Crystal record: ErCoZn3 (Pm-3m)

The starting structure is that of GdRuGa3 (Pm-3m), with Gd replaced by Er, Ru replaced by Co, and Ga replaced by Zn.

Method
VASP relaxed the atoms and the lattice in PBE, with PBE PAW potentials (Co, Zn, Er_3), a 520 eV cutoff, Gaussian smearing of 0.1 eV and 4×4×4 k-points along the computed cell's own vectors. The spins are collinear and spin–orbit coupling is left out, so no moment has an orbital part. An atom's moment is the part within a sphere round it, so the atoms' moments needn't add up to the cell's.

Computing times, on virtual CPUs of a shared server
Method | k-points | Work | Runs | Total CPU time
PBE (VASP) | 4×4×4 | 1 cell of 15 atoms, relaxed | 5 | 90 min
A total includes any relaxation, mostly from another method's geometry, and further runs for band edges, spin states, other properties or references, whose cells and meshes can differ.

A machine-learned potential finds that the relaxed structure, once disturbed, distorts and gains about 7 meV per atom or more. The 4f electrons of Er are frozen in the core, as in Er³⁺, so no computed moment includes theirs. By Hund's rules the free ion has 9 μB, from spin and orbit together, and a crystal's field can lower that. The PBE formation energy is against the pure elements, each relaxed by the same method, and has no fitted corrections. In a test on known compounds, such values lay typically 0.05 eV per atom from measured enthalpies, and over 0.18 in one case of ten. It doesn't show whether the crystal is stable against other compounds.

Structure
The crystal is cubic (Pm-3m). Its 15-atom cell in POSCAR format:
ErCoZn3
1.0
6.2884 0 0
0 6.2884 0
0 0 6.2884
Co Zn Er
3 9 3
Direct
0 0 0.5
0 0.5 0
0.5 0 0
0.5 0.5 0.5
0.2042 0.2042 0.7958
0.2042 0.7958 0.2042
0.7958 0.2042 0.2042
0.7958 0.7958 0.7958
0.7958 0.7958 0.2042
0.7958 0.2042 0.7958
0.2042 0.7958 0.7958
0.2042 0.2042 0.2042
0.5 0.5 0
0.5 0 0.5
0 0.5 0.5

Spin moments in μB, without the 4f electrons of Er, in the same order of atoms:
PBE: 0.34 0.34 0.34 0.02 −0.01 −0.01 −0.01 −0.01 −0.01 −0.01 −0.01 −0.01 −0.02 −0.02 −0.02

Results
Property | Method and value
Net spin moment of the 15-atom cell, without the 4f electrons of Er | PBE gives 0.88 μB
Formation energy | PBE gives −0.213 eV/atom
Volume | PBE gives 16.58 Å³ per atom

In PBE the state given has parallel spins, and no gap or one of under 0.1 eV. Its spins started with sizes of 2.5 μB on Co. The crystal was first relaxed from a start with parallel spins, and one other pattern of signs was then tried at that geometry. That ended with much the same moments as the first. An order that wasn't tried may lie lower. The relaxation kept the symmetry of the atoms and their starting spins. Any distortions of under 0.02 Å were then averaged out.